Relaxed structures: RbO2F2

Films of RbO2F2 with (100) faces were cut to different thicknesses. Each has the bulk's composition, and bare surfaces. Indices refer to the conventional cell of the ordered crystal (C2/m). The in-plane lattice was held at the bulk's, and all atoms relaxed.

The (100) surface of RbO2F2 (C2/m), 6.7 Å film, relaxed in PBEsol:
10
Lattice="6.9389 0 0 0 4.4015 0 0 0 18.2893" pbc="T T F"
F 5.688 0 7.065
O 3.856 0 7.508
Rb 0.223 2.201 7.588
O 3.541 0 8.639
F 1.456 0 8.669
F 5.433 2.201 9.621
O 3.348 2.201 9.65
Rb 6.666 0 10.701
O 3.032 2.201 10.782
F 1.201 2.201 11.224

The (100) surface of RbO2F2 (C2/m), 10.0 Å film, relaxed in PBEsol:
15
Lattice="6.9389 0 0 0 4.4015 0 0 0 21.6224" pbc="T T F"
F 5.943 0 7.202
O 4.074 0 7.634
Rb 0.392 2.201 7.737
F 1.701 0 8.766
O 3.726 0 8.755
F 5.543 2.201 9.829
O 3.582 2.201 10.242
Rb 6.906 0 10.811
O 3.29 2.201 11.38
F 1.329 2.201 11.793
O 3.146 0 12.868
F 5.171 0 12.856
Rb 6.48 2.201 13.885
O 2.799 0 13.988
F 0.929 0 14.42

The (100) surface of RbO2F2 (C2/m), 13.3 Å film, relaxed in PBEsol:
20
Lattice="6.9389 0 0 0 4.4015 0 0 0 24.9556" pbc="T T F"
F 5.447 0 7.097
O 3.605 0 7.549
Rb 6.915 2.201 7.627
F 1.217 0 8.733
O 3.281 0 8.677
F 5.114 2.201 9.589
O 3.103 2.201 9.709
Rb 6.354 0 10.783
O 2.805 2.201 10.844
F 0.932 2.201 11.402
F 5.923 0 13.554
O 4.051 0 14.111
Rb 0.501 2.201 14.173
O 3.752 0 15.247
F 1.742 0 15.367
F 5.638 2.201 16.223
O 3.575 2.201 16.278
Rb 6.879 0 17.329
O 3.25 2.201 17.407
F 1.408 2.201 17.859
